Tetragonal CeIrBiO from first principles

This crystal was built from CeRuAsO (P4/nmm) by replacing As by Bi, then replacing Ru by Ir.

Method
PBEsol: plane-wave DFT (our DFT code), gave the structure
HSE06: hybrid DFT (our DFT code), relaxed for itself
r2SCAN+SOC: meta-GGA DFT (VASP), at the PBEsol geometry
MACE-MPA-0: machine-learned potential, relaxed for itself

Computing times, on virtual CPUs of a shared AMD EPYC server
Method | k-points | One run
PBEsol (our DFT code) | 9×9×4 | 2.4 min on 1 CPU
MVS (VASP) | 9×9×4 | not given
r2SCAN+SOC (VASP) | 9×9×4 | not given
r2SCAN (VASP) | 9×9×4 | not given
HSEsol (our DFT code) | 7×7×3 | 2.4 min on 12 CPUs
HSE06 (our DFT code) | 7×7×3 | 2.6 min on 12 CPUs
MACE-MPA-0 | n/a | under 1 s on 1 CPU
One run is the wall time to compute the 8-atom cell from scratch, at fixed geometry with those k-points, plus any analysis of its bands, orbitals and charges, which differs between methods.

HSE06 tends to make a metal's bands too wide and its moments too large, so a GGA is often nearer to measurement. The density of states is a broadened average over interpolated bands, and can be 20% or more from the value at the Fermi level itself. Bulk CeIrBiO was computed with parallel spins. At its relaxed geometry under PBEsol, the lower of two antiparallel starts ends within 15 meV per magnetic atom, so the true order is left open.

Properties
Property | Method and value
Formation energy (eV/atom) | PBEsol gives −1.431
Spin moment per atom (μB) | PBEsol gives 0.13, HSE06 gives 0.25, r2SCAN+SOC gives 0.24
Volume per atom (Å³) | PBEsol gives 18.90, MACE-MPA-0 gives 19.58
Bulk modulus (GPa) | PBEsol gives 89, MACE-MPA-0 gives 78
Density of states at E_F (states/eV per atom) | PBEsol gives 1.81, HSE06 gives 0.32, r2SCAN+SOC gives 1.23
Shear modulus (GPa) | PBEsol gives 50, MACE-MPA-0 gives 36
Debye temperature from elasticity (K) | PBEsol gives 251, MACE-MPA-0 gives 215

It has no band gap in PBEsol, and the states at the Fermi level are mainly Ce f. It has none in HSEsol or HSE06 either. Local-orbital PBEsol in the program CP2K has no result, as it didn't converge within the allowed steps. r2SCAN in our DFT code has no result, as its electronic state failed the program's own checks.

Stability
At 0 K, PBEsol finds no imaginary vibration at the zone centre.

Structure
Tetragonal, P4/nmm (No. 129, origin choice 1), with a = 4.178 Å, c = 8.665 Å
O 2b (0, 0, 1/2)
Bi 2c (0, 1/2, 0.192)
Ir 2a (0, 0, 0)
Ce 2c (1/2, 0, 0.371)